Relaxed structures: CoNi3Si4

Biaxial strain was applied to CoNi3Si4 in the (0001) plane. Positive strain is tensile. Indices refer to the conventional cell of the ordered crystal (R3). On the cubic axes of the simpler crystal in which Co and Ni aren't told apart, (0001) is of the type {111}. The atoms and the rest of the lattice relaxed, so that the only stress is the imposed one.

CoNi3Si4 (R3), -0.5% biaxial strain in the (0001) plane, relaxed in PBEsol (VASP):
{"group": "R3", "cell": {"a": 6.26, "c": 7.686}, "sites": [["Co", "3a", 0, 0, 0.8507], ["Ni", "9b", 0.1024, 0.6995, 0.0495], ["Si", "3a", 0, 0, 0.1509], ["Si", "9b", 0.0402, 0.2699, 0.6166]]}

CoNi3Si4 (R3), -1% biaxial strain in the (0001) plane, relaxed in PBEsol (VASP):
{"group": "R3", "cell": {"a": 6.229, "c": 7.722}, "sites": [["Co", "3a", 0, 0, 0.8508], ["Ni", "9b", 0.103, 0.6995, 0.0497], ["Si", "3a", 0, 0, 0.1506], ["Si", "9b", 0.0403, 0.2696, 0.6165]]}

CoNi3Si4 (R3), -1.5% biaxial strain in the (0001) plane, relaxed in PBEsol (VASP):
{"group": "R3", "cell": {"a": 6.197, "c": 7.759}, "sites": [["Co", "3a", 0, 0, 0.8509], ["Ni", "9b", 0.1034, 0.6996, 0.05], ["Si", "3a", 0, 0, 0.1504], ["Si", "9b", 0.0404, 0.2694, 0.6163]]}

CoNi3Si4 (R3), -1.5% biaxial strain in the (0001) plane, relaxed in r2SCAN (VASP):
{"group": "R3", "cell": {"a": 6.194, "c": 7.747}, "sites": [["Co", "3a", 0, 0, 0.851], ["Ni", "9b", 0.1031, 0.6994, 0.0499], ["Si", "3a", 0, 0, 0.15], ["Si", "9b", 0.0398, 0.2691, 0.6164]]}

CoNi3Si4 (R3), -1.5% biaxial strain in the (0001) plane, other dimensions held, relaxed in PBEsol (VASP):
{"group": "R3", "cell": {"a": 6.197, "c": 7.65}, "sites": [["Co", "3a", 0, 0, 0.8504], ["Ni", "9b", 0.1029, 0.6999, 0.0498], ["Si", "3a", 0, 0, 0.1506], ["Si", "9b", 0.04, 0.2697, 0.6165]]}
